Computed properties of Cr4Al5 (I4/mmm)

This crystal was derived from V4Al5 (I4/mmm) by replacing V by Cr.

Structure relaxed by PBEsol in our DFT code. Relaxed separately: the machine-learned potential PET-OMat-S, r2SCAN (our DFT code) and vdW-DF2 (VASP).

Computing times, on virtual CPUs of a shared AMD EPYC server
Method | k-points | One run
PBEsol (our DFT code) | 9×9×9 | 57 s on 1 CPU
vdW-DF2 (VASP) | 9×9×9 | not given
r2SCAN (our DFT code) | 9×9×9 | 54 s on 1 CPU
PET-OMat-S | n/a | under 1 s on 1 CPU
PBEsol+DMFT (w2dynamics) | 10×10×10 | not given
One run is the wall time to compute the 9-atom cell from scratch, at fixed geometry with those k-points, plus any analysis of its bands, orbitals and charges, which differs between methods. DMFT's k-points and times are for primitive cells, which can have fewer atoms, and one run covers its bands and all the iterations of its loop.

A machine-learned potential finds that this structure, once disturbed, distorts and gains at least 41 meV per atom. vdW-DF2 is the second nonlocal van der Waals functional, made for molecules. The density of states is a broadened average over interpolated bands, and can be 20% or more from the value at the Fermi level itself. Bulk Cr4Al5 was computed with parallel spins. At its relaxed geometry under PBEsol, the lower of two antiparallel starts ends within 15 meV per magnetic atom, so the true order is left open.

The crystal is tetragonal (I4/mmm). Its primitive cell in POSCAR format:
Cr4Al5
1.0
-3.9548 3.9548 1.9113
3.9548 -3.9548 1.9113
3.9548 3.9548 -1.9113
Al Cr
5 4
Direct
0 0 0
0.3282 0.3282 0.6563
0.6718 0.6718 0.3437
0.3282 0.6718 0
0.6718 0.3282 0
0 0.347 0.347
0 0.653 0.653
0.347 0 0.347
0.653 0 0.653

Property | Method and value
Formation energy (eV/atom) | PBEsol gives 0.074, PET-OMat-S gives 0.023, vdW-DF2 gives 0.020
Spin moment per atom (μB) | PBEsol gives 0.31, r2SCAN gives 1.29, vdW-DF2 gives 0.31
Volume per atom (Å³) | PBEsol gives 13.29, PET-OMat-S gives 14.11, vdW-DF2 gives 13.98
Density of states within 0.4 eV of E_F (states/eV per atom) | PBEsol gives 0.98, r2SCAN gives 0.64, vdW-DF2 gives 1.08

It has no band gap in PBEsol, and the states at the Fermi level are mainly Cr d. Dynamical mean-field theory (PBEsol+DMFT in w2dynamics; U = 4.5 eV and J = 0.7 eV on Cr d) describes the paramagnet at 600 K. Such results depend on U and J. The paramagnet is a metal whose quasiparticles are damped, so its mass enhancement is rough. It has a mass enhancement of 2.0 and unscreened d moments of up to 1.0 μB.

At 0 K, PBEsol finds it unstable, with imaginary vibration at the zone centre (down to 86i cm⁻¹), though r2SCAN finds no imaginary vibration at the zone centre. In PBEsol it is unstable against its elements.